Relaxed structures: InAlSb2

One point defect at a time was put into InAlSb2: Al vacancy; Sb vacancy (next to 3 Al and 1 In); In interstitial. The perfect cell has 28 atoms. Its lattice was held, and the atoms relaxed.

A neutral Al vacancy in InAlSb2 (R3m), 28-atom cell, spin-polarized, relaxed in r2SCAN (VASP):
{"group": "R3", "cell": {"a": 11.907, "c": 22.072}, "sites": [["Al", "9b", 0.0489, 0.2403, 0.6663], ["Al", "9b", 0.1384, 0.7102, 0.9999], ["In", "3a", 0, 0, 0.5026], ["In", "9b", 0.0438, 0.2246, 0.164], ["In", "9b", 0.1436, 0.7142, 0.5054], ["Sb", "3a", 0, 0, 0.0949], ["Sb", "3a", 0, 0, 0.6303], ["Sb", "9b", 0.0438, 0.2345, 0.2945], ["Sb", "9b", 0.0475, 0.238, 0.7881], ["Sb", "9b", 0.1423, 0.715, 0.1218], ["Sb", "9b", 0.1474, 0.7134, 0.6343]]}

A neutral Al vacancy in InAlSb2 (R3m), 28-atom cell, spin-polarized, relaxed in PBEsol (VASP) (doubtful):
{"group": "R3", "cell": {"a": 11.866, "c": 21.959}, "sites": [["Al", "9b", 0.0452, 0.8038, 0.6669], ["Al", "9b", 0.1423, 0.4239, 0.0012], ["In", "3a", 0, 0, 0.4969], ["In", "9b", 0.0475, 0.8103, 0.1605], ["In", "9b", 0.1574, 0.4487, 0.5025], ["Sb", "3a", 0, 0, 0.3689], ["Sb", "3a", 0, 0, 0.9143], ["Sb", "9b", 0.0444, 0.8221, 0.0308], ["Sb", "9b", 0.0499, 0.8086, 0.5444], ["Sb", "9b", 0.142, 0.4271, 0.8784], ["Sb", "9b", 0.1435, 0.4319, 0.3717]]}

A neutral Sb vacancy (next to 3 Al and 1 In) in InAlSb2 (R3m), 28-atom cell, spin-polarized, relaxed in r2SCAN (VASP):
{"group": "R3", "cell": {"a": 11.907, "c": 22.072}, "sites": [["Al", "3a", 0, 0, 0.5643], ["Al", "9b", 0.0512, 0.2515, 0.2316], ["Al", "9b", 0.1437, 0.7099, 0.5704], ["In", "3a", 0, 0, 0.2091], ["In", "9b", 0.062, 0.2485, 0.7309], ["In", "9b", 0.1359, 0.7206, 0.0648], ["Sb", "3a", 0, 0, 0.6856], ["Sb", "9b", 0.0437, 0.2339, 0.8601], ["Sb", "9b", 0.0518, 0.2401, 0.3529], ["Sb", "9b", 0.1385, 0.708, 0.1945], ["Sb", "9b", 0.1757, 0.7054, 0.6916]]}

A neutral Sb vacancy (next to 3 Al and 1 In) in InAlSb2 (R3m), 28-atom cell, spin-polarized, relaxed in PBEsol (VASP):
{"group": "R3", "cell": {"a": 11.866, "c": 21.959}, "sites": [["Al", "3a", 0, 0, 0.722], ["Al", "9b", 0.0421, 0.8105, 0.381], ["Al", "9b", 0.133, 0.4152, 0.7213], ["In", "3a", 0, 0, 0.0781], ["In", "9b", 0.0534, 0.8001, 0.8878], ["In", "9b", 0.1472, 0.4169, 0.222], ["Sb", "3a", 0, 0, 0.6003], ["Sb", "9b", 0.0379, 0.8485, 0.2593], ["Sb", "9b", 0.0403, 0.8036, 0.758], ["Sb", "9b", 0.1432, 0.4335, 0.0927], ["Sb", "9b", 0.1451, 0.4275, 0.5994]]}

A neutral In interstitial in InAlSb2 (R3m), 28-atom cell, relaxed in r2SCAN (VASP):
{"group": "R3", "cell": {"a": 11.907, "c": 22.072}, "sites": [["Al", "3a", 0, 0, 0.7099], ["Al", "9b", 0.0456, 0.2351, 0.3791], ["Al", "9b", 0.1446, 0.7126, 0.7095], ["In", "3a", 0, 0, 0.2145], ["In", "3a", 0, 0, 0.5822], ["In", "9b", 0.0406, 0.2323, 0.88], ["In", "9b", 0.124, 0.722, 0.2103], ["Sb", "3a", 0, 0, 0.3421], ["Sb", "3a", 0, 0, 0.8306], ["Sb", "9b", 0.0469, 0.2389, 0.0076], ["Sb", "9b", 0.0487, 0.2362, 0.4994], ["Sb", "9b", 0.1371, 0.7163, 0.3425], ["Sb", "9b", 0.1612, 0.7319, 0.8287]]}

A neutral In interstitial in InAlSb2 (R3m), 28-atom cell, relaxed in PBEsol (VASP):
{"group": "R3", "cell": {"a": 11.866, "c": 21.959}, "sites": [["Al", "3a", 0, 0, 0.1509], ["Al", "9b", 0.0462, 0.8111, 0.8199], ["Al", "9b", 0.1441, 0.4313, 0.1497], ["In", "3a", 0, 0, 0.2794], ["In", "3a", 0, 0, 0.6477], ["In", "9b", 0.056, 0.79, 0.3188], ["In", "9b", 0.1404, 0.4342, 0.6484], ["Sb", "3a", 0, 0, 0.0302], ["Sb", "3a", 0, 0, 0.5201], ["Sb", "9b", 0.0495, 0.8049, 0.1868], ["Sb", "9b", 0.067, 0.8293, 0.7003], ["Sb", "9b", 0.1411, 0.4272, 0.5209], ["Sb", "9b", 0.147, 0.4315, 0.029]]}
